Relaxed structures: BaMg2

In BaMg2, one Ba atom in 12 was replaced by Ca, Sr or La. All runs used one cell of 36 atoms, in which the atoms and the lattice relaxed.

BaMg2 (P63/mmc), relaxed in r2SCAN (VASP):
{"group": "P6_3/mmc", "cell": {"a": 6.656, "c": 10.558}, "sites": [["Ba", "4f", "1/3", "2/3", 0.0549], ["Mg", "2a", 0, 0, 0], ["Mg", "6h", 0.1599, 0.3198, 0.75]]}

Ca substituting for Ba in BaMg2 (P63/mmc), 1 in 12, relaxed in r2SCAN (VASP):
{"group": "P31m", "cell": {"a": 11.461, "c": 10.531}, "sites": [["Ba", "1a", 0, 0, 0.0569], ["Ba", "2b", "1/3", "2/3", 0.0572], ["Ba", "2b", "1/3", "2/3", 0.4468], ["Ba", "3c", 0, 0.6653, 0.5544], ["Ba", "3c", 0, 0.6664, 0.9451], ["Ca", "1a", 0, 0, 0.4393], ["Mg", "3c", 0, 0.1672, 0.7429], ["Mg", "3c", 0, 0.3262, 0.4998], ["Mg", "3c", 0, 0.3315, 0.9998], ["Mg", "3c", 0, 0.4895, 0.2503], ["Mg", "6d", 0.1598, 0.3275, 0.2522], ["Mg", "6d", 0.16, 0.4912, 0.7509]]}

Ca substituting for Ba in BaMg2 (P63/mmc), 1 in 12, relaxed in PBEsol (VASP):
{"group": "P31m", "cell": {"a": 11.281, "c": 10.43}, "sites": [["Ba", "1a", 0, 0, 0.0577], ["Ba", "2b", "1/3", "2/3", 0.0577], ["Ba", "2b", "1/3", "2/3", 0.4457], ["Ba", "3c", 0, 0.6659, 0.5554], ["Ba", "3c", 0, 0.6666, 0.9443], ["Ca", "1a", 0, 0, 0.4383], ["Mg", "3c", 0, 0.1664, 0.7439], ["Mg", "3c", 0, 0.3273, 0.4998], ["Mg", "3c", 0, 0.3318, 0.9998], ["Mg", "3c", 0, 0.4934, 0.2506], ["Mg", "6d", 0.1619, 0.3288, 0.2519], ["Mg", "6d", 0.1624, 0.4942, 0.7507]]}

Sr substituting for Ba in BaMg2 (P63/mmc), 1 in 12, relaxed in r2SCAN (VASP):
{"group": "P31m", "cell": {"a": 11.498, "c": 10.548}, "sites": [["Ba", "1a", 0, 0, 0.0553], ["Ba", "2b", "1/3", "2/3", 0.0558], ["Ba", "2b", "1/3", "2/3", 0.4459], ["Ba", "3c", 0, 0.6645, 0.555], ["Ba", "3c", 0, 0.6665, 0.9455], ["Mg", "3c", 0, 0.1702, 0.7461], ["Mg", "3c", 0, 0.3292, 0.5], ["Mg", "3c", 0, 0.3322, 0.9998], ["Mg", "3c", 0, 0.4909, 0.25], ["Mg", "6d", 0.1601, 0.492, 0.7506], ["Mg", "6d", 0.1601, 0.3303, 0.2512], ["Sr", "1a", 0, 0, 0.4411]]}

Sr substituting for Ba in BaMg2 (P63/mmc), 1 in 12, relaxed in PBEsol (VASP):
{"group": "P31m", "cell": {"a": 11.314, "c": 10.448}, "sites": [["Ba", "1a", 0, 0, 0.0561], ["Ba", "2b", "1/3", "2/3", 0.0567], ["Ba", "2b", "1/3", "2/3", 0.445], ["Ba", "3c", 0, 0.6648, 0.556], ["Ba", "3c", 0, 0.6665, 0.9444], ["Mg", "3c", 0, 0.1686, 0.7468], ["Mg", "3c", 0, 0.33, 0.5001], ["Mg", "3c", 0, 0.3323, 0.9999], ["Mg", "3c", 0, 0.4942, 0.2502], ["Mg", "6d", 0.1624, 0.3313, 0.2509], ["Mg", "6d", 0.1625, 0.4947, 0.7505], ["Sr", "1a", 0, 0, 0.4401]]}

La substituting for Ba in BaMg2 (P63/mmc), 1 in 12, relaxed in r2SCAN (VASP):
{"group": "P31m", "cell": {"a": 11.464, "c": 10.505}, "sites": [["Ba", "1a", 0, 0, 0.0562], ["Ba", "2b", "1/3", "2/3", 0.0583], ["Ba", "2b", "1/3", "2/3", 0.4454], ["Ba", "3c", 0, 0.6658, 0.5539], ["Ba", "3c", 0, 0.6672, 0.9449], ["La", "1a", 0, 0, 0.4444], ["Mg", "3c", 0, 0.1683, 0.7419], ["Mg", "3c", 0, 0.325, 0.4994], ["Mg", "3c", 0, 0.3315, 0.999], ["Mg", "3c", 0, 0.4888, 0.2499], ["Mg", "6d", 0.1584, 0.3251, 0.2533], ["Mg", "6d", 0.1594, 0.4922, 0.7508]]}

La substituting for Ba in BaMg2 (P63/mmc), 1 in 12, relaxed in PBEsol (VASP):
{"group": "P31m", "cell": {"a": 11.275, "c": 10.411}, "sites": [["Ba", "1a", 0, 0, 0.0582], ["Ba", "2b", "1/3", "2/3", 0.0591], ["Ba", "2b", "1/3", "2/3", 0.4445], ["Ba", "3c", 0, 0.6672, 0.5544], ["Ba", "3c", 0, 0.6677, 0.9439], ["La", "1a", 0, 0, 0.4434], ["Mg", "3c", 0, 0.1668, 0.7429], ["Mg", "3c", 0, 0.3261, 0.4994], ["Mg", "3c", 0, 0.3319, 0.9992], ["Mg", "3c", 0, 0.4929, 0.2502], ["Mg", "6d", 0.1603, 0.3261, 0.2531], ["Mg", "6d", 0.1617, 0.495, 0.7504]]}
